BaSr2Ag3O6 (C2/m)

This crystal was built from SrAgO2 (P4/mmm) by replacing 33.3% of the Sr by Ba in an ordered pattern.

Our DFT code relaxed the cell in r2SCAN, with our DFT code's soft PAW datasets, plane waves to 500 eV, Gaussian smearing of 0.1 eV. A copy was also relaxed with the hybrid HSE06 (our DFT code) and PBEsol (our DFT code).

Computing times, on virtual CPUs of a shared AMD EPYC server
Method | k-points | One run
r2SCAN (our DFT code) | 7×7×5 | 2.3 min on 1 CPU
PBEsol (our DFT code) | 7×7×5 | 76 s on 1 CPU
r2SCAN+rVV10 (VASP) | 7×7×5 | not given
HSEsol (our DFT code) | 7×7×5 | 87 s on 8 CPUs
HSE06 (our DFT code) | 7×7×5 | 97 s on 8 CPUs
One run is the wall time to compute the 12-atom cell from scratch, at fixed geometry with those k-points, plus any analysis of its bands, orbitals and charges, which differs between methods.

HSE06 tends to make a metal's bands too wide and its moments too large, so a GGA is often nearer to measurement. The density of states is a broadened average over interpolated bands, and can be 20% or more from the value at the Fermi level itself.

The crystal is monoclinic (C2/m). Its primitive cell in extended XYZ format, in Å:
12
Lattice="4.2338 0.0082 3.4797 0.0082 4.2338 3.4797 -4.2167 -4.2167 3.4483" pbc="T T T"
O 0.017 -2.096 6.933
O -0.044 2.12 3.55
O 0.069 2.131 6.868
O -2.096 0.017 6.933
O 2.12 -0.044 3.55
O 2.131 0.069 6.868
Ba -2.1 -2.1 5.193
Sr 2.114 2.114 5.235
Sr 2.145 2.145 8.663
Ag -0.004 -0.004 0.033
Ag 0.008 0.008 3.469
Ag 0.021 0.021 6.906

Property | r2SCAN | HSE06 | PBEsol
Formation energy (eV/atom) | −1.642 | −1.375 | −1.530
Volume per atom (Å³) | 15.48 | 15.51 | 15.12
Bulk modulus (GPa) | 101 | 97 | 102
Density of states within 0.4 eV of E_F (states/eV per atom) | 0.16 | 0.13 | 0.17
Shear modulus (GPa) | 52 | 49 | 52

It has no band gap in r2SCAN, and the states at the Fermi level are mainly O p and Ag d. It has none in HSEsol or HSE06 either. Local-orbital vdW-DF in the program SIESTA disagrees on the volume per atom, giving 16.72 Å³.

At 0 K, PBEsol finds no imaginary vibration at the zone centre, though the machine-learned potential MACE-MPA-0 finds it unstable, with imaginary vibration at the zone centre (down to 35i cm⁻¹). Its r2SCAN energy of mixing from SrAgO2 and BaAgO2 in the P4/mmm structure is +8 meV/atom.